Computed properties of NaLi2Ba3SbBi2 (Ima2)

NaLi2Ba3SbBi2 was built from Na3Ba3SbBi2 (P-62m) by replacing 66.7% of the Na by Li in an ordered pattern, then rearranging the Na and Li atoms into a pattern of space group Ima2.

The geometry is from PBEsol (VASP, 520 eV cutoff) under symmetry constraints. Single-point runs followed with the hybrid HSE06 (VASP) and r2SCAN (GPAW). Values from the machine-learned potential SevenNet-l3i5 follow a separate relaxation.

Computing times, on virtual CPUs of a shared Intel Xeon server
Method | k-points | One run
PBEsol (VASP) | 3×3×3 | not given
r2SCAN (GPAW) | 3×3×3 | 11 min on 8 CPUs
MN15-L (VASP) | 3×3×3 | not given
HSE06 (VASP) | 2×2×2 | not given
r2SCANh (VASP) | 2×2×2 | not given
SevenNet-l3i5 | n/a | under 1 s on 1 CPU
One run is the wall time to compute the 18-atom cell from scratch, at fixed geometry with those k-points, plus any analysis of its bands, orbitals and charges, which differs between methods.

Spin-orbit coupling is left out of the properties listed below, though the crystal holds Bi and Sb.

The crystal is orthorhombic, Ima2 (No. 46), with a = 10.024 Å, b = 14.476 Å, c = 8.213 Å. Its sites are Li 4b (1/4, 0.0007, 0.473), 4b (1/4, 0.1189, 0.121); Na 4b (3/4, 0.1164, 0.120); Sb 4a (0, 0, 0.245); Ba 4a (0, 0, 0.815), 8c (0.0010, 0.2093, 0.443); Bi 4b (1/4, 0.6620, 0.226), 4b (1/4, 0.3340, 0.236).

At 0 K, SevenNet-l3i5 finds no imaginary vibration in a supercell of 36 atoms. In PBEsol another ordering, of space group Amm2, lies 4 meV/atom lower.

Property | Method and value
Band gap (eV) | PBEsol gives 0.60, HSE06 gives 1.17, r2SCAN gives 0.93
Formation energy (eV/atom) | PBEsol gives −0.847, SevenNet-l3i5 gives −0.829
Volume per atom (Å³) | PBEsol gives 33.10, SevenNet-l3i5 gives 34.85
Bulk modulus (GPa) | SevenNet-l3i5 gives 27
Harmonic-mean electron mass (m_e) | PBEsol gives 0.270, r2SCAN gives 0.305
Harmonic-mean hole mass (m_e) | PBEsol gives 0.17, r2SCAN gives 0.22

In PBEsol the gap is direct in this ordered cell; the valence edge is mainly Bi p; the conduction edge is mainly Ba d.